Relaxed structures: Ga3Al5N7P

Shear strain was applied to Ga3Al5N7P between [1-100] and [0001]. The strain is the decrease of the right angle between them, in hundredths of a radian. Indices refer to the conventional cell of the ordered crystal (P3m1). Only the atoms relaxed in the strained cells.

Ga3Al5N7P (P3m1), +0.75% shear strain between [1-100] and [0001], relaxed in r2SCAN (VASP):
{"group": "Cm", "cell": {"a": 5.548, "b": 3.203, "c": 21.046, "beta": 90.43}, "sites": [["Al", "2a", 0.0009, 0, 0.6189], ["Al", "2a", 0.0028, 0, 0.8512], ["Al", "2a", 0.3351, 0, 0.7351], ["Al", "2a", 0.4984, 0.5, 0.1392], ["Al", "2a", 0.4997, 0.5, 0.3794], ["Ga", "2a", 0.3321, 0, 0.0198], ["Ga", "2a", 0.3325, 0, 0.2597], ["Ga", "2a", 0.3341, 0, 0.4994], ["N", "2a", 0.0002, 0, 0.4697], ["N", "2a", 0.0014, 0, 0.7093], ["N", "2a", 0.3313, 0, 0.113], ["N", "2a", 0.3326, 0, 0.3535], ["N", "2a", 0.3338, 0, 0.5935], ["N", "2a", 0.3357, 0, 0.8256], ["N", "2a", 0.4986, 0.5, 0.2292], ["P", "2a", 0.4975, 0.5, 0.9637]]}

Ga3Al5N7P (P3m1), +0.75% shear strain between [1-100] and [0001], relaxed in PBEsol (VASP):
{"group": "Cm", "cell": {"a": 5.548, "b": 3.203, "c": 21.065, "beta": 90.43}, "sites": [["Al", "2a", 0.0011, 0, 0.6185], ["Al", "2a", 0.0034, 0, 0.8511], ["Al", "2a", 0.3355, 0, 0.7349], ["Al", "2a", 0.4984, 0.5, 0.1394], ["Al", "2a", 0.4997, 0.5, 0.3792], ["Ga", "2a", 0.331, 0, 0.0206], ["Ga", "2a", 0.3326, 0, 0.2598], ["Ga", "2a", 0.334, 0, 0.4992], ["N", "2a", 0, 0, 0.4697], ["N", "2a", 0.0017, 0, 0.7091], ["N", "2a", 0.3313, 0, 0.1133], ["N", "2a", 0.3326, 0, 0.3533], ["N", "2a", 0.334, 0, 0.593], ["N", "2a", 0.3362, 0, 0.8256], ["N", "2a", 0.4987, 0.5, 0.2296], ["P", "2a", 0.4963, 0.5, 0.9636]]}

Ga3Al5N7P (P3m1), +1.5% shear strain between [1-100] and [0001], relaxed in r2SCAN (VASP):
{"group": "Cm", "cell": {"a": 5.548, "b": 3.203, "c": 21.047, "beta": 90.86}, "sites": [["Al", "2a", 0.0014, 0, 0.6189], ["Al", "2a", 0.0056, 0, 0.8512], ["Al", "2a", 0.3367, 0, 0.7351], ["Al", "2a", 0.4974, 0.5, 0.1391], ["Al", "2a", 0.4991, 0.5, 0.3794], ["Ga", "2a", 0.3313, 0, 0.0198], ["Ga", "2a", 0.3321, 0, 0.2597], ["Ga", "2a", 0.3343, 0, 0.4994], ["N", "2a", 0.0025, 0, 0.7093], ["N", "2a", 0.33, 0, 0.113], ["N", "2a", 0.3317, 0, 0.3535], ["N", "2a", 0.3339, 0, 0.5935], ["N", "2a", 0.3379, 0, 0.8256], ["N", "2a", 0.4976, 0.5, 0.2292], ["N", "2a", 0.4998, 0.5, 0.4697], ["P", "2a", 0.4954, 0.5, 0.9636]]}

Ga3Al5N7P (P3m1), +1.5% shear strain between [1-100] and [0001], relaxed in PBEsol (VASP):
{"group": "Cm", "cell": {"a": 5.548, "b": 3.203, "c": 21.065, "beta": 90.86}, "sites": [["Al", "2a", 0.0024, 0, 0.6185], ["Al", "2a", 0.0072, 0, 0.8512], ["Al", "2a", 0.338, 0, 0.7349], ["Al", "2a", 0.4966, 0.5, 0.1394], ["Al", "2a", 0.4994, 0.5, 0.3792], ["Ga", "2a", 0.328, 0, 0.0206], ["Ga", "2a", 0.3318, 0, 0.2598], ["Ga", "2a", 0.3347, 0, 0.4992], ["N", "2a", 0.0001, 0, 0.4697], ["N", "2a", 0.0037, 0, 0.7091], ["N", "2a", 0.329, 0, 0.1133], ["N", "2a", 0.3319, 0, 0.3532], ["N", "2a", 0.3349, 0, 0.593], ["N", "2a", 0.3395, 0, 0.8256], ["N", "2a", 0.4972, 0.5, 0.2296], ["P", "2a", 0.4921, 0.5, 0.9636]]}

Ga3Al5N7P (P3m1), +2.25% shear strain between [1-100] and [0001], relaxed in r2SCAN (VASP):
{"group": "Cm", "cell": {"a": 5.549, "b": 3.203, "c": 21.047, "beta": 91.29}, "sites": [["Al", "2a", 0.0021, 0, 0.6189], ["Al", "2a", 0.0086, 0, 0.8512], ["Al", "2a", 0.3386, 0, 0.7351], ["Al", "2a", 0.4963, 0.5, 0.1391], ["Al", "2a", 0.4988, 0.5, 0.3794], ["Ga", "2a", 0.3295, 0, 0.0198], ["Ga", "2a", 0.3318, 0, 0.2597], ["Ga", "2a", 0.3346, 0, 0.4995], ["N", "2a", 0.0039, 0, 0.7093], ["N", "2a", 0.3285, 0, 0.113], ["N", "2a", 0.331, 0, 0.3535], ["N", "2a", 0.3342, 0, 0.5935], ["N", "2a", 0.3405, 0, 0.8256], ["N", "2a", 0.4966, 0.5, 0.2292], ["N", "2a", 0.4995, 0.5, 0.4697], ["P", "2a", 0.4924, 0.5, 0.9636]]}

Ga3Al5N7P (P3m1), +2.25% shear strain between [1-100] and [0001], relaxed in PBEsol (VASP):
{"group": "Cm", "cell": {"a": 5.548, "b": 3.203, "c": 21.066, "beta": 91.29}, "sites": [["Al", "2a", 0.0042, 0, 0.6185], ["Al", "2a", 0.0118, 0, 0.8512], ["Al", "2a", 0.3412, 0, 0.735], ["Al", "2a", 0.4942, 0.5, 0.1394], ["Al", "2a", 0.4991, 0.5, 0.3792], ["Ga", "2a", 0.324, 0, 0.0206], ["Ga", "2a", 0.3307, 0, 0.2598], ["Ga", "2a", 0.3356, 0, 0.4992], ["N", "2a", 0.0004, 0, 0.4697], ["N", "2a", 0.0064, 0, 0.7091], ["N", "2a", 0.3262, 0, 0.1133], ["N", "2a", 0.3311, 0, 0.3532], ["N", "2a", 0.3362, 0, 0.593], ["N", "2a", 0.3435, 0, 0.8256], ["N", "2a", 0.4954, 0.5, 0.2296], ["P", "2a", 0.4866, 0.5, 0.9635]]}
